Relaxed structures: TaWSe2Te2

A uniaxial stress strained TaWSe2Te2 along [1-100]. Positive strain is tensile. Indices refer to the conventional cell of the ordered crystal (P-6m2). The atoms and the rest of the lattice relaxed, so that the only stress is the imposed one.

TaWSe2Te2 (P-6m2), -1% uniaxial strain along [1-100], relaxed in rev-vdW-DF2 (VASP):
{"group": "Amm2", "cell": {"a": 13.509, "b": 3.494, "c": 5.978}, "sites": [["Se", "4c", 0.1239, 0, 0.668], ["Ta", "2a", 0, 0, 0.3338], ["Te", "4c", 0.3629, 0, 0.3319], ["W", "2b", 0.5, 0, 0.6663]]}

TaWSe2Te2 (P-6m2), -2% uniaxial strain along [1-100], relaxed in rev-vdW-DF2 (VASP):
{"group": "Amm2", "cell": {"a": 13.537, "b": 3.503, "c": 5.918}, "sites": [["Se", "4c", 0.124, 0, 0.6689], ["Ta", "2a", 0, 0, 0.3338], ["Te", "4c", 0.3627, 0, 0.331], ["W", "2b", 0.5, 0, 0.6665]]}

TaWSe2Te2 (P-6m2), -3% uniaxial strain along [1-100], relaxed in rev-vdW-DF2 (VASP):
{"group": "Amm2", "cell": {"a": 13.557, "b": 3.512, "c": 5.858}, "sites": [["Se", "4c", 0.1241, 0, 0.67], ["Ta", "2a", 0, 0, 0.3339], ["Te", "4c", 0.3624, 0, 0.3298], ["W", "2b", 0.5, 0, 0.6666]]}

TaWSe2Te2 (P-6m2), -3% uniaxial strain along [1-100], other dimensions held, relaxed in rev-vdW-DF2 (VASP):
{"group": "Amm2", "cell": {"a": 13.479, "b": 3.486, "c": 5.858}, "sites": [["Se", "4c", 0.1251, 0, 0.669], ["Ta", "2a", 0, 0, 0.3334], ["Te", "4c", 0.3613, 0, 0.3308], ["W", "2b", 0.5, 0, 0.6669]]}
